Hexagonal PbBPF10 from first principles

PbBPF10 was derived from BaBPF10 (P-62m) by replacing Ba by Pb.

The geometry is from PBE (VASP, 520 eV cutoff) under symmetry constraints. Single-point runs followed with the hybrid PBE0@PBE (GPAW). Values from the machine-learned potential PET-MAD-S 1.6 follow a separate relaxation.

Computing times, on virtual CPUs of a shared server
Method | k-points | One run
PBE (VASP) | 2×2×3 | not given
PBE0@PBE (GPAW) | 1×1×2 | 76 s on 12 CPUs
PET-MAD-S 1.6 | n/a | under 1 s on 1 CPU
One run is the wall time to compute the 39-atom cell from scratch, at fixed geometry with those k-points, plus any analysis of its bands, orbitals and charges, which differs between methods.

Spin-orbit coupling is left out of the properties listed below, though the crystal holds Pb. The formation energy's elemental references include orthorhombic P.

The crystal is hexagonal, P-62m (No. 189), with a = 10.297 Å, c = 6.060 Å. Its sites are B 3f (0, 0.7512, 0); F 3g (0, 0.5953, 1/2), 3g (0, 0.2810, 1/2), 12l (0.1310, 0.5032, 0.308), 6i (0, 0.8300, 0.191), 6j (0.2638, 0.3933, 0); P 3g (0, 0.4395, 1/2); Pb 1b (0, 0, 1/2), 2c (1/3, 2/3, 0). B has 4 F at 1.42 Å; P has 6 F at 1.60 to 1.65 Å.

Band gap (eV): PBE gives 5.90, PBE0@PBE gives 8.85
Formation energy (eV/atom): PBE gives −2.649, PET-MAD-S 1.6 gives −2.901
Volume per atom (Å³): PBE gives 14.27, PET-MAD-S 1.6 gives 13.60
Harmonic-mean electron mass (m_e): PBE gives 1.253

In PBE the gap is indirect; the valence edge is mainly F p.

At 0 K, PET-MAD-S 1.6 finds it unstable, with imaginary vibration at the zone centre (down to 64i cm⁻¹).